Crystal record: Mg8As4BrCl3 (R-3m)

Mg8As4BrCl3 was modelled from Mg2PBr (R-3m; itself made from MgS by substitution) by replacing P by As, then replacing 75% of the Br by Cl in an ordered pattern.

The geometry is from PBE (VASP, 370 eV cutoff) under symmetry constraints. Single-point runs followed with the hybrid HSE06@PBE (GPAW). Values from the machine-learned potential SevenNet-0 follow a separate relaxation.

Computing times, on virtual CPUs of a shared server
Method | k-points | One run
PBE (VASP) | 4×4×4 | not given
r2SCAN (VASP) | 4×4×4 | not given
HSE06@PBE (GPAW) | 2×2×2 | 2.1 min on 4 CPUs
SevenNet-0 | n/a | under 1 s on 1 CPU
One run is the wall time to compute the 16-atom cell from scratch, at fixed geometry with those k-points, plus any analysis of its bands, orbitals and charges, which differs between methods.

A machine-learned potential finds that this structure, once disturbed, distorts and gains at least 56 meV per atom. The formation energy's elemental references include the Br2 molecule.

The crystal is trigonal (R-3m). Its primitive cell in POSCAR format:
Mg8As4BrCl3
1.0
0 6.3948 4.6408
-4.0191 6.3948 -2.3204
-4.0191 -6.3948 2.3204
Mg As Cl Br
8 4 3 1
Direct
0.2309 0.2329 0.2691
0.2309 0.7309 0.7671
0.7323 0.2323 0.7677
0.7329 0.7309 0.2691
0.2677 0.7677 0.2323
0.2671 0.2691 0.7309
0.7691 0.7671 0.7309
0.7691 0.2691 0.2329
0 0 0
0 0.5 0.5
0.5 0 0.5
0.5 0.5 0
0 0.5 0
0 0 0.5
0.5 0.5 0.5
0.5 0 0

Property | Method and value
Band gap (eV) | PBE gives 0.70, HSE06@PBE gives 1.42
Formation energy (eV/atom) | PBE gives −0.934, SevenNet-0 gives −0.987
Volume per atom (Å³) | PBE gives 22.36, SevenNet-0 gives 22.05
Harmonic-mean electron mass (m_e) | PBE gives 0.162

In PBE the gap is direct in this ordered cell; the valence edge is mainly As p; the conduction edge is mainly Mg s, As s and Cl s.

At 0 K, SevenNet-0 finds it unstable against strain.